Relaxed structures: K5AuCl4

Films of K5AuCl4 were cut with (010), (100) or (110) faces. Each has the bulk's composition, and bare surfaces. Indices refer to the conventional cell of the ordered crystal (C2/m). The in-plane lattice was held at the bulk's, and all atoms relaxed.

The (010) surface of K5AuCl4 (C2/m), 8.9 Å film, relaxed in HSE06:
40
Lattice="13.6872 -0.0089 0 -3.0347 10.7898 0 0 0 19.6614" pbc="T T F"
Au 6.844 -0.004 6.145
K 11.341 3.154 6.547
Cl 8.364 4.396 6.5
Cl 2.288 6.385 6.5
K -0.689 7.626 6.547
K 3.623 1.147 6.64
Cl 0.679 2.147 6.578
K 5.326 5.39 6.575
Cl 9.974 8.634 6.578
K 7.029 9.634 6.64
K 7.645 2.264 8.533
K 3.008 8.517 8.533
Cl 4.573 3.251 8.65
K 1.586 4.276 8.624
K 9.066 6.505 8.624
Cl 6.08 7.53 8.65
K 0 0 8.673
Cl 10.645 1.053 8.68
Cl 0.008 9.728 8.68
Au -1.517 5.395 8.768
Au 6.844 -0.004 10.893
K 3.74 1.115 11.037
Cl 0.753 2.139 11.012
Cl 8.369 4.328 10.982
K 5.326 5.39 10.988
Cl 2.284 6.453 10.982
Cl 9.899 8.641 11.012
K 6.913 9.666 11.037
K 11.369 3.118 11.128
K -0.716 7.663 11.128
K 1.703 4.244 13.022
K 8.949 6.537 13.022
K 0 0 13.087
K 7.672 2.227 13.115
Cl 4.647 3.243 13.083
Cl 6.005 7.538 13.083
K 2.981 8.554 13.115
Cl 10.649 0.985 13.162
Cl 0.003 9.795 13.162
Au -1.517 5.395 13.517

The (010) surface of K5AuCl4 (C2/m), 8.9 Å film, relaxed in PBEsol:
40
Lattice="13.4154 0.0005 0 -2.9672 10.588 0 0 0 19.6614" pbc="T T F"
Au 6.708 0 6.309
Cl 8.207 4.319 6.547
Cl 2.242 6.27 6.547
Cl 0.668 2.116 6.626
K 11.126 3.127 6.608
K 5.224 5.294 6.622
K -0.677 7.461 6.608
Cl 9.78 8.472 6.626
K 3.572 1.118 6.684
K 6.876 9.471 6.684
K 7.496 2.227 8.577
K 2.952 8.361 8.577
K 0 0 8.695
Cl 10.434 1.046 8.706
Cl 4.488 3.191 8.679
K 1.549 4.201 8.661
K 8.899 6.388 8.661
Cl 5.96 7.397 8.679
Cl 0.015 9.542 8.706
Au -1.484 5.294 8.807
Au 6.708 0 10.855
K 3.675 1.093 11.001
Cl 0.736 2.103 10.982
Cl 8.206 4.249 10.956
K 5.224 5.294 10.967
Cl 2.242 6.34 10.956
Cl 9.712 8.486 10.982
K 6.773 9.495 11.001
K 11.144 3.067 11.084
K -0.696 7.521 11.084
K 0 0 13.039
Cl 4.556 3.178 13.036
K 1.652 4.176 12.977
K 8.796 6.412 12.977
Cl 5.892 7.411 13.036
Cl 10.433 0.976 13.115
K 7.514 2.168 13.053
K 2.934 8.421 13.053
Cl 0.015 9.613 13.115
Au -1.484 5.294 13.352

The (010) surface of K5AuCl4 (C2/m), 8.9 Å film, relaxed in r2SCAN:
40
Lattice="13.5195 -0.0007 0 -2.9912 10.6611 0 0 0 19.6614" pbc="T T F"
Au 6.76 0 6.28
Cl 8.268 4.348 6.523
Cl 2.261 6.312 6.523
K 3.601 1.125 6.638
Cl 0.672 2.128 6.599
K 11.208 3.146 6.563
K 5.264 5.33 6.579
K -0.68 7.515 6.563
Cl 9.856 8.532 6.599
K 6.928 9.536 6.638
K 7.552 2.237 8.579
K 2.976 8.423 8.579
K 0 0 8.698
Cl 10.514 1.051 8.699
Cl 4.522 3.211 8.671
K 1.558 4.228 8.663
K 8.97 6.433 8.663
Cl 6.006 7.45 8.671
Cl 0.014 9.609 8.699
Au -1.496 5.331 8.788
Au 6.76 0 10.874
K 3.706 1.103 10.998
Cl 0.742 2.12 10.991
Cl 8.269 4.278 10.963
K 5.264 5.33 10.963
Cl 2.259 6.382 10.963
Cl 9.786 8.541 10.991
K 6.822 9.558 10.998
K 11.231 3.092 11.082
K -0.703 7.568 11.082
K 1.663 4.206 13.023
K 8.865 6.455 13.023
K 0 0 13.082
Cl 10.516 0.981 13.138
K 7.575 2.184 13.098
Cl 4.592 3.202 13.063
Cl 5.936 7.459 13.063
K 2.953 8.477 13.098
Cl 0.012 9.679 13.138
Au -1.496 5.331 13.382

The (100) surface of K5AuCl4 (C2/m), 12.9 Å film, relaxed in HSE06:
20
Lattice="11.2085 0 0 0 4.5337 0 0 0 24.7008" pbc="T T F"
K 2.343 2.267 6.145
Cl 5.261 2.267 6.525
K 7.01 0 7.626
Cl 2.084 0 7.992
Au 9.336 2.267 8.628
K 3.868 2.267 9.406
K 0.052 0 10.336
Cl 5.661 0 10.525
K 7.587 2.267 11.611
Cl 1.852 2.267 11.781
Cl 9.424 0 12.92
K 3.69 0 13.09
Cl 5.616 2.267 14.175
K 0.016 2.267 14.365
K 7.409 0 15.295
Au 1.94 0 16.073
Cl 9.193 2.267 16.709
K 4.267 2.267 17.075
Cl 6.015 0 18.176
K 8.934 0 18.556

The (100) surface of K5AuCl4 (C2/m), 12.9 Å film, relaxed in PBEsol:
20
Lattice="10.9959 0 0 0 4.4407 0 0 0 24.7008" pbc="T T F"
K 2.299 2.22 6.207
Cl 5.173 2.22 6.614
K 6.908 0 7.727
Cl 2.018 0 8.046
Au 9.142 2.22 8.739
K 3.787 2.22 9.436
K 0.028 0 10.366
Cl 5.558 0 10.557
K 7.451 2.22 11.632
Cl 1.805 2.22 11.775
Cl 9.257 0 12.926
K 3.612 0 13.069
Cl 5.505 2.22 14.143
K 0.038 2.22 14.335
K 7.276 0 15.264
Au 1.921 0 15.962
Cl 9.045 2.22 16.655
K 4.154 2.22 16.974
Cl 5.89 0 18.087
K 8.763 0 18.494

The (100) surface of K5AuCl4 (C2/m), 12.9 Å film, relaxed in r2SCAN:
20
Lattice="11.0728 0 0 0 4.4808 0 0 0 24.7008" pbc="T T F"
K 2.302 2.24 6.155
Cl 5.214 2.24 6.564
K 6.974 0 7.688
Cl 2.038 0 8.022
Au 9.221 2.24 8.715
K 3.815 2.24 9.405
K 0.031 0 10.354
Cl 5.601 0 10.539
K 7.502 2.24 11.632
Cl 1.82 2.24 11.769
Cl 9.32 0 12.932
K 3.638 0 13.069
Cl 5.539 2.24 14.162
K 0.036 2.24 14.347
K 7.325 0 15.296
Au 1.919 0 15.985
Cl 9.102 2.24 16.679
K 4.166 2.24 17.013
Cl 5.926 0 18.137
K 8.838 0 18.546

The (110) surface of K5AuCl4 (C2/m), 12.6 Å film, relaxed in HSE06:
30
Lattice="7.9098 -0.0056 0 -2.5931 9.8729 0 0 0 24.7771" pbc="T T F"
K 4.283 5.954 6.506
Cl 1.273 1.145 6.568
Cl 5.228 3.401 7.469
K -0.003 8.633 7.507
Au 1.338 5.734 7.771
K 6.689 0.853 8.16
Cl 5.293 7.704 8.833
K 2.601 2.706 8.856
K 6.544 4.799 9.805
Cl 1.467 9.857 9.868
K 2.831 7.066 10.649
Cl 0.046 2.111 10.736
K -1.277 9.248 11.518
Cl 3.959 4.203 11.554
K 5.32 1.396 12.389
Au 0.068 6.335 12.389
Cl 4.088 8.461 13.223
K 1.414 3.422 13.259
Cl 2.684 0.686 14.041
K 5.215 5.598 14.128
Cl 6.58 2.807 14.909
K 1.503 7.865 14.972
K 0.129 0.09 15.921
Cl 2.753 4.96 15.944
K 3.951 1.938 16.618
Au -1.201 6.936 17.006
K 0.14 4.036 17.27
Cl 2.818 9.263 17.308
Cl 1.457 1.651 18.209
K 3.763 6.71 18.272

The (110) surface of K5AuCl4 (C2/m), 12.6 Å film, relaxed in PBEsol:
30
Lattice="7.7621 0.0002 0 -2.5377 9.6753 0 0 0 24.7771" pbc="T T F"
K 4.14 5.86 6.615
Cl 1.265 1.156 6.654
Cl 5.14 3.359 7.539
K 0.012 8.455 7.568
Au 1.318 5.628 7.97
K 6.571 0.847 8.237
K 2.558 2.673 8.942
Cl 5.197 7.569 8.892
K 6.432 4.732 9.856
Cl 1.448 9.664 9.905
K 2.771 6.928 10.697
Cl 0.046 2.081 10.774
K -1.238 9.049 11.518
Cl 3.884 4.121 11.565
K 5.222 1.372 12.389
Au 0.072 6.209 12.389
Cl 4.022 8.298 13.212
K 1.382 3.369 13.259
Cl 2.635 0.663 14.003
K 5.135 5.49 14.08
Cl 6.457 2.754 14.872
K 1.474 7.686 14.921
K 0.123 0.07 15.836
Cl 2.709 4.85 15.885
K 3.872 1.897 16.54
Au -1.175 6.791 16.807
K 0.131 3.963 17.209
Cl 2.765 9.06 17.239
Cl 1.416 1.587 18.124
K 3.766 6.559 18.163

The (110) surface of K5AuCl4 (C2/m), 12.6 Å film, relaxed in r2SCAN:
30
Lattice="7.8193 -0.0036 0 -2.5612 9.7483 0 0 0 24.7771" pbc="T T F"
K 4.169 5.892 6.545
Cl 1.274 1.165 6.606
Cl 5.179 3.37 7.503
K 0.016 8.506 7.515
Au 1.325 5.65 7.935
K 6.614 0.832 8.208
K 2.575 2.689 8.924
Cl 5.234 7.615 8.867
K 6.482 4.766 9.834
Cl 1.449 9.73 9.886
K 2.785 6.972 10.684
Cl 0.045 2.094 10.762
K -1.252 9.111 11.506
Cl 3.913 4.148 11.56
K 5.259 1.379 12.389
Au 0.069 6.255 12.389
Cl 4.044 8.359 13.218
K 1.39 3.399 13.271
Cl 2.655 0.668 14.016
K 5.173 5.535 14.093
Cl 6.508 2.777 14.891
K 1.475 7.741 14.943
K 0.124 0.073 15.853
Cl 2.723 4.892 15.91
K 3.905 1.926 16.569
Au -1.187 6.861 16.842
K 0.123 4.004 17.262
Cl 2.779 9.136 17.274
Cl 1.426 1.597 18.171
K 3.788 6.615 18.232
